Relaxed structures: Cs2PtBr6

One point defect at a time was put into Cs2PtBr6: Br vacancy; Pt vacancy. The perfect cell has 36 atoms. Its lattice was held, and the atoms relaxed.

A neutral Br vacancy in Cs2PtBr6 (Fm-3m), 36-atom cell, spin-polarized, relaxed in r2SCAN (VASP):
{"group": "P4mm", "cell": {"a": 10.798, "c": 10.798}, "sites": [["Br", "1a", 0, 0, 0.2303], ["Br", "1a", 0, 0, 0.7682], ["Br", "1b", 0.5, 0.5, 0.7509], ["Br", "2c", 0, 0.5, 0.2669], ["Br", "2c", 0, 0.5, 0.729], ["Br", "4e", 0, 0.231, 0.9989], ["Br", "4e", 0, 0.269, 0.4993], ["Br", "4f", 0.2312, 0.5, 0.498], ["Br", "4f", 0.2715, 0.5, 0.0103], ["Cs", "4d", 0.2461, 0.2461, 0.2498], ["Cs", "4d", 0.2534, 0.2534, 0.7528], ["Pt", "1a", 0, 0, 0.9988], ["Pt", "1b", 0.5, 0.5, 0.995], ["Pt", "2c", 0, 0.5, 0.4979]]}

A neutral Br vacancy in Cs2PtBr6 (Fm-3m), 36-atom cell, spin-polarized, relaxed in PBEsol (VASP):
{"group": "P4mm", "cell": {"a": 10.619, "c": 10.619}, "sites": [["Br", "1a", 0, 0, 0.2327], ["Br", "1a", 0, 0, 0.7664], ["Br", "1b", 0.5, 0.5, 0.7482], ["Br", "2c", 0, 0.5, 0.2649], ["Br", "2c", 0, 0.5, 0.7313], ["Br", "4e", 0, 0.2332, 0.9992], ["Br", "4e", 0, 0.2668, 0.4995], ["Br", "4f", 0.2335, 0.5, 0.4986], ["Br", "4f", 0.2695, 0.5, 0.0094], ["Cs", "4d", 0.2463, 0.2463, 0.25], ["Cs", "4d", 0.2531, 0.2531, 0.7528], ["Pt", "1a", 0, 0, 0.9992], ["Pt", "1b", 0.5, 0.5, 0.9936], ["Pt", "2c", 0, 0.5, 0.4981]]}
